Crystal record: Ce2Au2O2TeS (Imma)

This crystal was derived from CeCuOTe (P4/nmm) by replacing 50% of the Te by S in an ordered pattern, then replacing Cu by Au.

Method
Structure relaxed by PBEsol in the program VASP. Also run on that structure: r2SCAN+SOC (VASP). Relaxed separately: the machine-learned potential MACE-MPA-0.

Computing times, on virtual CPUs of a shared Intel Xeon server
Method | k-points | One run
PBEsol (VASP) | 5×5×5 | 8 min on 16 CPUs
r2SCAN (VASP) | 5×5×5 | 1.8 h on 16 CPUs
r2SCAN+SOC (VASP) | 5×5×5 | 61 min on 16 CPUs
MACE-MPA-0 | n/a | under 1 s on 1 CPU
One run is the wall time to compute the 16-atom cell from scratch, at fixed geometry with those k-points, plus any analysis of its bands, orbitals and charges, which differs between methods.

An atom moved by 0.9 Å as the cell relaxed, so its bonds may not be those that it was built with. A machine-learned potential finds that this structure, once disturbed, distorts and gains at least 49 meV per atom. The formation energy's elemental references include the S8 molecule. The density of states is a broadened average over interpolated bands, and can be 20% or more from the value at the Fermi level itself. The spins were started parallel, and another order may lie lower.

Structure
The crystal is orthorhombic (Imma). Its primitive cell in extended XYZ format, in Å:
16
Lattice="-3.9165 3.9165 0 -3.882 -3.882 0 3.8993 -0.0172 10.0559" pbc="T T T"
O -0.04 -0.04 5.028
O -3.859 0.057 5.028
O -1.901 -1.901 5.028
O -1.998 1.918 5.028
Au -0.04 0.04 0
Au -3.859 -0.023 0
Au -1.981 -1.901 0
Au -1.918 1.918 0
S 1.95 -0.009 7.391
S -3.891 -1.932 2.665
Te -1.95 0.009 8.015
Te -3.908 1.967 2.04
Ce -5.849 0.026 3.857
Ce -1.95 0.009 3.727
Ce -0.009 1.95 6.199
Ce 0.009 -1.95 6.329

Stability
At 0 K, MACE-MPA-0 finds it unstable, with imaginary vibration at the zone centre (down to 43i cm⁻¹).

Properties
Property | PBEsol | r2SCAN+SOC | MACE-MPA-0
Formation energy (eV/atom) | −1.790 | n/a | −1.853
Spin moment per atom (μB) | 0.09 | 0.11 | n/a
Volume per atom (Å³) | 19.11 | n/a | 20.66
Density of states within 0.4 eV of E_F (states/eV per atom) | n/a | 0.85 | n/a

It has no band gap in PBEsol.